Relaxed structures: TiS3

Sheets with different numbers of (001) layers were taken from layered TiS3, stacked as in the bulk. Each sheet stands free in vacuum, and its atoms and in-plane lattice relaxed.

A sheet of TiS3 (P21/m), 1 layer, relaxed in r2SCAN+D3(BJ) (our DFT code):
8
Lattice="3.3992 0 0 0 4.9938 0 0 0 18.7702" pbc="T T F"
S 0.85 0.754 6.554
S 0.85 2.787 6.554
Ti 2.549 1.771 8.054
S 2.549 4.268 8.95
S 0.85 1.771 9.821
Ti 0.85 4.268 10.716
S 2.549 0.29 12.216
S 2.549 3.251 12.216

A sheet of TiS3 (P21/m), 1 layer, relaxed in rVV10 (VASP):
8
Lattice="3.4378 0 0 0 5.0496 0 0 0 18.7702" pbc="T T F"
S 0.859 0.762 6.513
S 0.859 2.819 6.513
Ti 2.578 1.791 8.033
S 2.578 4.315 8.947
S 0.859 1.79 9.823
Ti 0.859 4.315 10.737
S 2.578 0.294 12.257
S 2.578 3.287 12.258

A sheet of TiS3 (P21/m), 2 layers, relaxed in r2SCAN+D3(BJ) (our DFT code):
16
Lattice="3.3987 0 0 0 4.9848 0 0 0 27.5745" pbc="T T F"
S 0.85 0.741 6.597
S 0.85 2.774 6.598
Ti 2.549 1.757 8.098
S 2.549 4.251 8.993
S 0.85 1.755 9.865
Ti 0.85 4.249 10.761
S 2.549 3.219 12.239
S 2.549 0.267 12.274
S 0.85 1.819 15.301
S 0.85 3.851 15.336
Ti 2.549 2.821 16.814
S 2.549 0.33 17.709
S 0.85 2.819 18.581
Ti 0.85 0.329 19.476
S 2.549 1.344 20.978
S 2.549 4.296 20.976

A sheet of TiS3 (P21/m), 2 layers, relaxed in rVV10 (VASP):
16
Lattice="3.4388 0 0 0 5.0447 0 0 0 27.5745" pbc="T T F"
S 0.86 0.765 6.507
S 0.86 2.822 6.508
Ti 2.579 1.792 8.028
S 2.579 4.317 8.94
S 0.86 1.791 9.819
Ti 0.86 4.317 10.731
S 2.579 3.273 12.229
S 2.579 0.286 12.268
S 0.86 1.824 15.306
S 0.86 3.882 15.345
Ti 2.579 2.838 16.844
S 2.579 0.319 17.756
S 0.86 2.838 18.635
Ti 0.86 0.318 19.547
S 2.579 1.346 21.068
S 2.579 4.333 21.067

A sheet of TiS3 (P21/m), 3 layers, relaxed in r2SCAN+D3(BJ) (our DFT code):
24
Lattice="3.3982 0 0 0 4.9811 0 0 0 36.3788" pbc="T T F"
S 0.85 0.747 6.617
S 0.85 2.78 6.618
Ti 2.549 1.762 8.118
S 2.549 4.254 9.014
S 0.85 1.761 9.886
Ti 0.85 4.253 10.782
S 2.549 0.275 12.295
S 2.549 3.223 12.261
S 0.85 1.806 15.345
S 0.85 3.838 15.379
Ti 2.549 2.808 16.858
S 2.549 0.32 17.752
S 0.85 2.805 18.627
Ti 0.85 0.317 19.521
S 2.549 1.32 21.034
S 2.549 4.268 21
S 0.85 2.851 24.084
S 0.85 4.883 24.118
Ti 2.549 3.854 25.597
S 2.549 1.364 26.493
S 0.85 3.852 27.365
Ti 0.85 1.363 28.261
S 2.549 0.345 29.761
S 2.549 2.378 29.762

A sheet of TiS3 (P21/m), 3 layers, relaxed in rVV10 (VASP):
24
Lattice="3.4394 0 0 0 5.0436 0 0 0 36.3788" pbc="T T F"
S 0.86 0.767 6.501
S 0.86 2.824 6.502
Ti 2.58 1.795 8.022
S 2.58 4.319 8.935
S 0.86 1.794 9.813
Ti 0.86 4.318 10.726
S 2.58 3.275 12.224
S 2.58 0.289 12.263
S 0.86 1.828 15.301
S 0.86 3.885 15.34
Ti 2.58 2.841 16.838
S 2.58 0.324 17.749
S 0.86 2.84 18.63
Ti 0.86 0.323 19.541
S 2.58 4.323 21.039
S 2.58 1.337 21.077
S 0.86 2.876 24.116
S 0.86 4.933 24.154
Ti 2.58 3.89 25.653
S 2.58 1.371 26.566
S 0.86 3.889 27.444
Ti 0.86 1.37 28.357
S 2.58 0.34 29.877
S 2.58 2.397 29.878
